Orthorhombic BaBiLiSSe2 from first principles

This crystal was built from BaScCuSSe2 (Cmcm) by replacing Cu by Li, then replacing Sc by Bi.

How was it computed?
r2SCAN: meta-GGA DFT (VASP), gave the structure
HSE06: hybrid DFT (VASP), at the r2SCAN geometry
PBEsol: plane-wave DFT (GPAW), relaxed for itself

Computing times, on virtual CPUs of a shared Intel Xeon server
Method | k-points | One run
r2SCAN (VASP) | 7×7×3 | not given
r2SCAN (GPAW) | 7×7×3 | 5.3 min on 6 CPUs
PBEsol (GPAW) | 7×7×3 | 2.5 min on 4 CPUs
rSCAN (GPAW) | 7×7×3 | 4.9 min on 6 CPUs
HSE06 (VASP) | 4×4×2 | not given
One run is the wall time to compute the 12-atom cell from scratch, at fixed geometry with those k-points, plus any analysis of its bands, orbitals and charges, which differs between methods.

Spin-orbit coupling is left out of the properties listed below, though the crystal holds Bi. The formation energy's elemental references include the S8 molecule.

Where are the atoms?
The crystal is orthorhombic (Cmcm). Its primitive cell in fractional coordinates:
a, b, c = 7.316, 7.316, 10.609 Å; α, β, γ = 90°, 90°, 146.04°
S 0.0663 0.9337 0.25
S 0.9337 0.0663 0.75
Bi 0 0 0
Bi 0 0 0.5
Li 0.4718 0.5282 0.25
Li 0.5282 0.4718 0.75
Se 0.6395 0.3605 0.5579
Se 0.3605 0.6395 0.4421
Se 0.3605 0.6395 0.0579
Se 0.6395 0.3605 0.9421
Ba 0.7375 0.2625 0.25
Ba 0.2625 0.7375 0.75

What is known of its stability?
At 0 K, the machine-learned potential SevenNet-l3i5+D3(BJ) finds no imaginary vibration in a supercell of 48 atoms.

What does the calculation predict?
Property | Method and value
Band gap (eV) | r2SCAN gives 1.69, HSE06 gives 1.95, PBEsol gives 1.29
Formation energy (eV/atom) | r2SCAN gives −1.397, PBEsol gives −1.220
Volume per atom (Å³) | r2SCAN gives 26.43, PBEsol gives 25.56
Harmonic-mean electron mass (m_e) | r2SCAN gives 0.305, PBEsol gives 0.297

In r2SCAN the gap is indirect; the valence edge is mainly Se p and Bi s; the conduction edge is mainly Bi p.